Relaxed structures: Ti2WTa2C5

One point defect at a time was put into Ti2WTa2C5: C vacancy (next to 3 Ta and 3 W); C interstitial. The perfect cell has 40 atoms. Its lattice was held, and the atoms relaxed.

Ti2WTa2C5 (R3m), relaxed in r2SCAN:
{"group": "R3m", "cell": {"a": 3.106, "c": 37.995}, "sites": [["C", "3a", 0, 0, 0.1007], ["C", "3a", 0, 0, 0.2999], ["C", "3a", 0, 0, 0.4995], ["C", "3a", 0, 0, 0.7015], ["C", "3a", 0, 0, 0.8983], ["Ta", "3a", 0, 0, 0.0013], ["Ta", "3a", 0, 0, 0.5991], ["Ti", "3a", 0, 0, 0.4013], ["Ti", "3a", 0, 0, 0.7995], ["W", "3a", 0, 0, 0.1988]]}

Ti2WTa2C5 (R3m), relaxed in PBEsol:
{"group": "R3m", "cell": {"a": 3.088, "c": 37.758}, "sites": [["C", "3a", 0, 0, 0.1018], ["C", "3a", 0, 0, 0.2981], ["C", "3a", 0, 0, 0.5008], ["C", "3a", 0, 0, 0.6999], ["C", "3a", 0, 0, 0.8994], ["Ta", "3a", 0, 0, 0.4008], ["Ta", "3a", 0, 0, 0.9986], ["Ti", "3a", 0, 0, 0.2005], ["Ti", "3a", 0, 0, 0.5986], ["W", "3a", 0, 0, 0.8014]]}

A neutral C vacancy (next to 3 Ta and 3 W) in Ti2WTa2C5 (R3m), 40-atom cell, relaxed in r2SCAN:
{"group": "R3m", "cell": {"a": 6.211, "c": 37.995}, "sites": [["C", "3a", 0, 0, 0.2986], ["C", "3a", 0, 0, 0.4997], ["C", "3a", 0, 0, 0.7014], ["C", "3a", 0, 0, 0.8991], ["C", "9b", 0.0001, 0.5001, 0.1016], ["C", "9b", 0.0002, 0.5001, 0.8994], ["C", "9b", 0.1669, 0.3337, 0.632], ["C", "9b", 0.167, 0.334, 0.0336], ["C", "9b", 0.1676, 0.3352, 0.8332], ["Ta", "3a", 0, 0, 0.4015], ["Ta", "3a", 0, 0, 0.9988], ["Ta", "9b", 0.0014, 0.5007, 0.9991], ["Ta", "9b", 0.0018, 0.5009, 0.4007], ["Ti", "3a", 0, 0, 0.1998], ["Ti", "3a", 0, 0, 0.5986], ["Ti", "9b", 0.1669, 0.3338, 0.9319], ["Ti", "9b", 0.1676, 0.3352, 0.5336], ["W", "3a", 0, 0, 0.8006], ["W", "9b", 0.1702, 0.3404, 0.135]]}

A neutral C vacancy (next to 3 Ta and 3 W) in Ti2WTa2C5 (R3m), 40-atom cell, relaxed in PBEsol:
{"group": "R3m", "cell": {"a": 6.175, "c": 37.758}, "sites": [["C", "3a", 0, 0, 0.1009], ["C", "3a", 0, 0, 0.2988], ["C", "3a", 0, 0, 0.4998], ["C", "3a", 0, 0, 0.7017], ["C", "9b", 0.0003, 0.5002, 0.7017], ["C", "9b", 0.0004, 0.5002, 0.2998], ["C", "9b", 0.0018, 0.5009, 0.4998], ["C", "9b", 0.1667, 0.3335, 0.2316], ["C", "9b", 0.1668, 0.3337, 0.434], ["Ta", "3a", 0, 0, 0.0012], ["Ta", "3a", 0, 0, 0.5987], ["Ta", "9b", 0.1672, 0.3345, 0.3344], ["Ta", "9b", 0.1681, 0.3361, 0.9328], ["Ti", "3a", 0, 0, 0.4015], ["Ti", "3a", 0, 0, 0.8001], ["Ti", "9b", 0.0003, 0.5002, 0.4015], ["Ti", "9b", 0.0018, 0.5009, 0.7997], ["W", "3a", 0, 0, 0.1991], ["W", "9b", 0.0078, 0.5039, 0.1981]]}

A neutral C interstitial in Ti2WTa2C5 (R3m), 40-atom cell, relaxed in r2SCAN:
{"group": "R3m", "cell": {"a": 6.211, "c": 37.995}, "sites": [["C", "3a", 0, 0, 0.1984], ["C", "3a", 0, 0, 0.3991], ["C", "3a", 0, 0, 0.5981], ["C", "3a", 0, 0, 0.7949], ["C", "3a", 0, 0, 0.8631], ["C", "3a", 0, 0, 0.9984], ["C", "9b", 0.001, 0.5005, 0.0022], ["C", "9b", 0.1672, 0.3345, 0.13], ["C", "9b", 0.1675, 0.335, 0.7318], ["C", "9b", 0.1733, 0.3466, 0.9373], ["C", "9b", 0.1866, 0.3733, 0.5342], ["Ta", "3a", 0, 0, 0.4986], ["Ta", "3a", 0, 0, 0.9161], ["Ta", "9b", 0.1678, 0.3357, 0.2314], ["Ta", "9b", 0.1712, 0.3424, 0.8282], ["Ti", "3a", 0, 0, 0.0961], ["Ti", "3a", 0, 0, 0.7022], ["Ti", "9b", 0.0031, 0.5016, 0.0973], ["Ti", "9b", 0.1668, 0.3336, 0.0323], ["W", "3a", 0, 0, 0.2995], ["W", "9b", 0.0376, 0.5188, 0.3032]]}

A neutral C interstitial in Ti2WTa2C5 (R3m), 40-atom cell, relaxed in PBEsol:
{"group": "R3m", "cell": {"a": 6.175, "c": 37.758}, "sites": [["C", "3a", 0, 0, 0.0015], ["C", "3a", 0, 0, 0.1378], ["C", "3a", 0, 0, 0.2054], ["C", "3a", 0, 0, 0.4015], ["C", "3a", 0, 0, 0.601], ["C", "3a", 0, 0, 0.8016], ["C", "9b", 0.0018, 0.5009, 0.6016], ["C", "9b", 0.0022, 0.5011, 0.2037], ["C", "9b", 0.0132, 0.5066, 0.3957], ["C", "9b", 0.039, 0.5195, 0.7994], ["C", "9b", 0.1671, 0.3342, 0.3309], ["Ta", "3a", 0, 0, 0.0846], ["Ta", "3a", 0, 0, 0.5015], ["Ta", "9b", 0.0009, 0.5004, 0.1013], ["Ta", "9b", 0.0096, 0.5048, 0.5054], ["Ti", "3a", 0, 0, 0.2981], ["Ti", "3a", 0, 0, 0.9038], ["Ti", "9b", 0, 0.5, 0.3007], ["Ti", "9b", 0.1681, 0.3361, 0.2361], ["W", "3a", 0, 0, 0.6994], ["W", "9b", 0.1834, 0.3668, 0.0303]]}
